Relaxed structures: Rb

The outermost plane of Rb on both faces of a (001) film of Rb was replaced by Na, In or Cs. The film has 4 atoms in its cell. They relaxed, at the in-plane lattice that an earlier step gave it.

A (001) film of Rb, about 11 Å thick, relaxed in PBEsol (our DFT code):
4
Lattice="5.6933 0 0 0 5.6933 0 0 0 20.9923" pbc="T T F"
Rb 2.847 2.847 6.395
Rb 0 0 9.151
Rb 2.847 2.847 11.841
Rb 0 0 14.597

A (001) film of Rb, about 11 Å thick, relaxed in r2SCAN (GPAW):
4
Lattice="5.6933 0 0 0 5.6933 0 0 0 20.9923" pbc="T T F"
Rb 2.847 2.847 6.022
Rb 0 0 9.043
Rb 2.847 2.847 11.95
Rb 0 0 14.97

A (001) film of Rb, about 11 Å thick, with Na for the outermost Rb, relaxed in PBEsol (our DFT code):
4
Lattice="5.6933 0 0 0 5.6933 0 0 0 21.2258" pbc="T T F"
Na 2.847 2.847 7.826
Rb 0 0 9.141
Rb 2.847 2.847 12.085
Na 0 0 13.399

A (001) film of Rb, about 11 Å thick, with Na for the outermost Rb, relaxed in r2SCAN (GPAW):
4
Lattice="5.6933 0 0 0 5.6933 0 0 0 21.2258" pbc="T T F"
Na 2.847 2.847 7.64
Rb 0 0 9.128
Rb 2.847 2.847 12.098
Na 0 0 13.586

A (001) film of Rb, about 11 Å thick, with Na for the outermost Rb, relaxed in MS-B86bl (VASP):
4
Lattice="5.6933 0 0 0 5.6933 0 0 0 21.2258" pbc="T T F"
Na 2.847 2.847 7.526
Rb 0 0 9.103
Rb 2.847 2.847 12.123
Na 0 0 13.699

A (001) film of Rb, about 11 Å thick, with In for the outermost Rb, relaxed in PBEsol (our DFT code):
4
Lattice="5.6933 0 0 0 5.6933 0 0 0 21.2258" pbc="T T F"
Rb 0 0 8.168
In 2.847 2.847 9.491
In 0 0 11.734
Rb 2.847 2.847 13.057

A (001) film of Rb, about 11 Å thick, with In for the outermost Rb, relaxed in r2SCAN (GPAW):
4
Lattice="5.6933 0 0 0 5.6933 0 0 0 21.2258" pbc="T T F"
Rb 0 0 8.144
In 2.847 2.847 9.46
In 0 0 11.765
Rb 2.847 2.847 13.082

A (001) film of Rb, about 11 Å thick, with In for the outermost Rb, relaxed in MS-B86bl (VASP):
4
Lattice="5.6933 0 0 0 5.6933 0 0 0 21.2258" pbc="T T F"
Rb 0 0 7.952
In 2.847 2.847 9.602
In 0 0 11.624
Rb 2.847 2.847 13.274

A (001) film of Rb, about 11 Å thick, with Cs for the outermost Rb, relaxed in PBEsol (our DFT code):
4
Lattice="5.6933 0 0 0 5.6933 0 0 0 21.2258" pbc="T T F"
Cs 2.847 2.847 6.175
Rb 0 0 9.29
Rb 2.847 2.847 11.935
Cs 0 0 15.051

A (001) film of Rb, about 11 Å thick, with Cs for the outermost Rb, relaxed in r2SCAN (GPAW):
4
Lattice="5.6933 0 0 0 5.6933 0 0 0 21.2258" pbc="T T F"
Cs 2.847 2.847 5.684
Rb 0 0 9.122
Rb 2.847 2.847 12.104
Cs 0 0 15.542
